Trigonal Zn6S5Te from first principles

This crystal was modelled from Cd6S5Te (P3m1; itself made from CdS by substitution) by replacing Cd by Zn.

How was it computed?
PBEsol: plane-wave DFT (VASP), gave the structure
MACE-MPA-0: machine-learned potential, relaxed for itself

Computing times, on virtual CPUs of a shared server
Method | k-points | One run
PBEsol (VASP) | 8×8×2 | 4.2 min on 1 CPU
MACE-MPA-0 | n/a | under 1 s on 1 CPU
One run is the wall time to compute the 12-atom cell from scratch, at fixed geometry with those k-points, plus any analysis of its bands, orbitals and charges, which differs between methods.

Spin-orbit coupling is left out of the properties listed below, though the crystal holds Te. The formation energy's elemental references include the S8 molecule.

Where are the atoms?
data_Zn6S5Te
_symmetry_space_group_name_H-M 'P3m1'
_symmetry_Int_Tables_number 156
_cell_length_a 3.868
_cell_length_b 3.868
_cell_length_c 19.077
_cell_angle_alpha 90
_cell_angle_beta 90
_cell_angle_gamma 120
loop_
_atom_site_label
_atom_site_fract_x
_atom_site_fract_y
_atom_site_fract_z
S1 0.3333 0.6667 0.2982
S2 0 0 0.1377
S3 0.3333 0.6667 0.6195
S4 0 0 0.4589
S5 0 0 0.7802
Zn1 0.3333 0.6667 0.176
Zn2 0 0 0.0173
Zn3 0.3333 0.6667 0.4974
Zn4 0 0 0.3367
Zn5 0.3333 0.6667 0.8185
Zn6 0 0 0.658
Te1 0.3333 0.6667 0.9557

What does the calculation predict?
Band gap (eV): PBEsol gives 0.16
Formation energy (eV/atom): PBEsol gives −0.700, MACE-MPA-0 gives −0.722
Volume per atom (Å³): PBEsol gives 20.60, MACE-MPA-0 gives 21.61
Bulk modulus (GPa): MACE-MPA-0 gives 61

The PBEsol gap is so narrow that the bands may be crossed or inverted.

What is known of its stability?
At 0 K, MACE-MPA-0 finds no imaginary vibration in a supercell of 48 atoms.